Relaxed structures: Ti3Sn

In Ti3Sn, one Ti atom in 24 was replaced by Ba, Ce or Gd. All runs used one cell of 32 atoms, in which the atoms and the lattice relaxed.

Ti3Sn (Pm-3m), relaxed in PBEsol (our DFT code):
{"group": "Pm-3m", "cell": {"a": 4.113}, "sites": [["Sn", "1a", 0, 0, 0], ["Ti", "3c", 0, 0.5, 0.5]]}

Ti3Sn (Pm-3m), relaxed in vdW-DF3-opt1 (Quantum ESPRESSO):
{"group": "Pm-3m", "cell": {"a": 4.116}, "sites": [["Sn", "1a", 0, 0, 0], ["Ti", "3c", 0, 0.5, 0.5]]}

Ba substituting for Ti in Ti3Sn (Pm-3m), 1 in 24, relaxed in PBEsol (our DFT code):
{"group": "P4/mmm", "cell": {"a": 8.342, "c": 8.256}, "sites": [["Ba", "1a", 0, 0, 0], ["Sn", "4j", 0.2635, 0.2635, 0], ["Sn", "4k", 0.2497, 0.2497, 0.5], ["Ti", "1b", 0, 0, 0.5], ["Ti", "1c", 0.5, 0.5, 0], ["Ti", "1d", 0.5, 0.5, 0.5], ["Ti", "2e", 0, 0.5, 0.5], ["Ti", "2f", 0, 0.5, 0], ["Ti", "8s", 0, 0.2608, 0.2575], ["Ti", "8t", 0.2516, 0.5, 0.2584]]}

Ba substituting for Ti in Ti3Sn (Pm-3m), 1 in 24, relaxed in vdW-DF3-opt1 (Quantum ESPRESSO):
{"group": "P4/mmm", "cell": {"a": 8.347, "c": 8.285}, "sites": [["Ba", "1a", 0, 0, 0], ["Sn", "4j", 0.264, 0.264, 0], ["Sn", "4k", 0.2497, 0.2497, 0.5], ["Ti", "1b", 0, 0, 0.5], ["Ti", "1c", 0.5, 0.5, 0], ["Ti", "1d", 0.5, 0.5, 0.5], ["Ti", "2e", 0, 0.5, 0.5], ["Ti", "2f", 0, 0.5, 0], ["Ti", "8s", 0, 0.262, 0.2585], ["Ti", "8t", 0.2519, 0.5, 0.2589]]}

Ba substituting for Ti in Ti3Sn (Pm-3m), 1 in 24, relaxed in r2SCAN (VASP):
{"group": "P4/mmm", "cell": {"a": 8.431, "c": 8.366}, "sites": [["Ba", "1a", 0, 0, 0], ["Sn", "4j", 0.2636, 0.2636, 0], ["Sn", "4k", 0.2504, 0.2504, 0.5], ["Ti", "1b", 0, 0, 0.5], ["Ti", "1c", 0.5, 0.5, 0], ["Ti", "1d", 0.5, 0.5, 0.5], ["Ti", "2e", 0, 0.5, 0.5], ["Ti", "2f", 0, 0.5, 0], ["Ti", "8s", 0, 0.2615, 0.2579], ["Ti", "8t", 0.2515, 0.5, 0.2566]]}

Ba substituting for Ti in Ti3Sn (Pm-3m), 1 in 24, relaxed in HSE12s (our DFT code):
{"group": "P4/mmm", "cell": {"a": 8.382, "c": 8.392}, "sites": [["Ba", "1a", 0, 0, 0], ["Sn", "4j", 0.2634, 0.2634, 0], ["Sn", "4k", 0.2509, 0.2509, 0.5], ["Ti", "1b", 0, 0, 0.5], ["Ti", "1c", 0.5, 0.5, 0], ["Ti", "1d", 0.5, 0.5, 0.5], ["Ti", "2e", 0, 0.5, 0.5], ["Ti", "2f", 0, 0.5, 0], ["Ti", "8s", 0, 0.263, 0.2579], ["Ti", "8t", 0.25, 0.5, 0.2543]]}

Ba substituting for Ti in Ti3Sn (Pm-3m), 1 in 24, relaxed in HSE06 (our DFT code):
{"group": "P4/mmm", "cell": {"a": 8.377, "c": 8.401}, "sites": [["Ba", "1a", 0, 0, 0], ["Sn", "4j", 0.2636, 0.2636, 0], ["Sn", "4k", 0.2509, 0.2509, 0.5], ["Ti", "1b", 0, 0, 0.5], ["Ti", "1c", 0.5, 0.5, 0], ["Ti", "1d", 0.5, 0.5, 0.5], ["Ti", "2e", 0, 0.5, 0.5], ["Ti", "2f", 0, 0.5, 0], ["Ti", "8s", 0, 0.263, 0.2582], ["Ti", "8t", 0.25, 0.5, 0.2551]]}

Ce substituting for Ti in Ti3Sn (Pm-3m), 1 in 24, relaxed in PBEsol (our DFT code):
{"group": "P4/mmm", "cell": {"a": 8.445, "c": 7.916}, "sites": [["Ce", "1a", 0, 0, 0], ["Sn", "4j", 0.2593, 0.2593, 0], ["Sn", "4k", 0.2475, 0.2475, 0.5], ["Ti", "1b", 0, 0, 0.5], ["Ti", "1c", 0.5, 0.5, 0], ["Ti", "1d", 0.5, 0.5, 0.5], ["Ti", "2e", 0, 0.5, 0.5], ["Ti", "2f", 0, 0.5, 0], ["Ti", "8s", 0, 0.2539, 0.2474], ["Ti", "8t", 0.2511, 0.5, 0.2554]]}

Ce substituting for Ti in Ti3Sn (Pm-3m), 1 in 24, relaxed in r2SCAN (VASP):
{"group": "P4/mmm", "cell": {"a": 8.456, "c": 8.174}, "sites": [["Ce", "1a", 0, 0, 0], ["Sn", "4j", 0.2597, 0.2597, 0], ["Sn", "4k", 0.2483, 0.2483, 0.5], ["Ti", "1b", 0, 0, 0.5], ["Ti", "1c", 0.5, 0.5, 0], ["Ti", "1d", 0.5, 0.5, 0.5], ["Ti", "2e", 0, 0.5, 0.5], ["Ti", "2f", 0, 0.5, 0], ["Ti", "8s", 0, 0.2541, 0.2489], ["Ti", "8t", 0.2511, 0.5, 0.2554]]}

Ce substituting for Ti in Ti3Sn (Pm-3m), 1 in 24, relaxed in HSE12s (our DFT code):
{"group": "P4/mmm", "cell": {"a": 8.385, "c": 8.257}, "sites": [["Ce", "1a", 0, 0, 0], ["Sn", "4j", 0.2589, 0.2589, 0], ["Sn", "4k", 0.2499, 0.2499, 0.5], ["Ti", "1b", 0, 0, 0.5], ["Ti", "1c", 0.5, 0.5, 0], ["Ti", "1d", 0.5, 0.5, 0.5], ["Ti", "2e", 0, 0.5, 0.5], ["Ti", "2f", 0, 0.5, 0], ["Ti", "8s", 0, 0.2553, 0.2515], ["Ti", "8t", 0.2507, 0.5, 0.253]]}

Ce substituting for Ti in Ti3Sn (Pm-3m), 1 in 24, relaxed in HSE06 (our DFT code):
{"group": "P4/mmm", "cell": {"a": 8.381, "c": 8.247}, "sites": [["Ce", "1a", 0, 0, 0], ["Sn", "4j", 0.2594, 0.2594, 0], ["Sn", "4k", 0.2492, 0.2492, 0.5], ["Ti", "1b", 0, 0, 0.5], ["Ti", "1c", 0.5, 0.5, 0], ["Ti", "1d", 0.5, 0.5, 0.5], ["Ti", "2e", 0, 0.5, 0.5], ["Ti", "2f", 0, 0.5, 0], ["Ti", "8s", 0, 0.2547, 0.2499], ["Ti", "8t", 0.2505, 0.5, 0.2542]]}

Gd substituting for Ti in Ti3Sn (Pm-3m), 1 in 24, spin-polarized, relaxed in PBEsol (our DFT code):
{"group": "P4/mmm", "cell": {"a": 8.279, "c": 8.277}, "sites": [["Gd", "1a", 0, 0, 0], ["Sn", "4j", 0.2579, 0.2579, 0], ["Sn", "4k", 0.2499, 0.2499, 0.5], ["Ti", "1b", 0, 0, 0.5], ["Ti", "1c", 0.5, 0.5, 0], ["Ti", "1d", 0.5, 0.5, 0.5], ["Ti", "2e", 0, 0.5, 0.5], ["Ti", "2f", 0, 0.5, 0], ["Ti", "8s", 0, 0.2578, 0.2556], ["Ti", "8t", 0.2518, 0.5, 0.2566]]}
